SrCeO3 (P3m1)

The starting structure is that of La2O3 (P-3m1), with La replaced by equal parts of Sr and Ce in one ordered arrangement.

How was it computed?
VASP relaxed the cell in PBE, with PBE PAW potentials (O, Sr_sv, Ce), a 520 eV cutoff, Gaussian smearing of 0.02 eV. That geometry also served for the hybrid PBEsol0 (our DFT code). A copy was also relaxed with PBEsol+U (our DFT code; an effective U of 5 eV on Ce f (orthogonalised atomic orbitals)).

Computing times, on virtual CPUs of a shared Intel Xeon (Granite Rapids) server
Method | k-points | One run
PBE (VASP) | 7×7×4 | not given
PBEsol+U (our DFT code) | 7×7×4 | 11 s on 1 CPU
r2SCAN (our DFT code) | 7×7×4 | 18 s on 1 CPU
PBEsol0 (our DFT code) | 4×4×2 | 24 s on 1 CPU
One run is the wall time to compute the 5-atom cell from scratch, at fixed geometry with those k-points, plus any analysis of its bands, orbitals and charges, which differs between methods.

Where are the atoms?
data_SrCeO3
_symmetry_space_group_name_H-M 'P3m1'
_symmetry_Int_Tables_number 156
_cell_length_a 3.862
_cell_length_b 3.862
_cell_length_c 6.083
_cell_angle_alpha 90
_cell_angle_beta 90
_cell_angle_gamma 120
loop_
_atom_site_label
_atom_site_fract_x
_atom_site_fract_y
_atom_site_fract_z
O1 0.3333 0.6667 0.3304
O2 0 0 0.6083
O3 0.6667 0.3333 0.0466
Sr1 0.3333 0.6667 0.7592
Ce1 0 0 0.2555

Sr has 7 O at 2.41 to 2.83 Å; Ce has 7 O at 2.15 to 2.57 Å.

What does the calculation predict?
Band gap (eV): PBE gives 1.86, PBEsol0 gives 4.24, PBEsol+U gives 2.31
Formation energy (eV/atom): PBE gives −3.122
Volume per atom (Å³): PBE gives 15.71, PBEsol+U gives 15.07
Mean static permittivity: PBE gives 28.1
Bulk modulus (GPa): PBEsol+U gives 113
Harmonic-mean hole mass (m_e): PBE gives 3.11, PBEsol+U gives 3.04

In PBE the gap is nearly direct; the valence edge is mainly O p; the conduction edge is mainly Ce f.

What is known of its stability?
At 0 K, PBE finds no imaginary vibration at the zone centre, though the machine-learned potential MACE-MPA-0 finds almost no stiffness against one strain.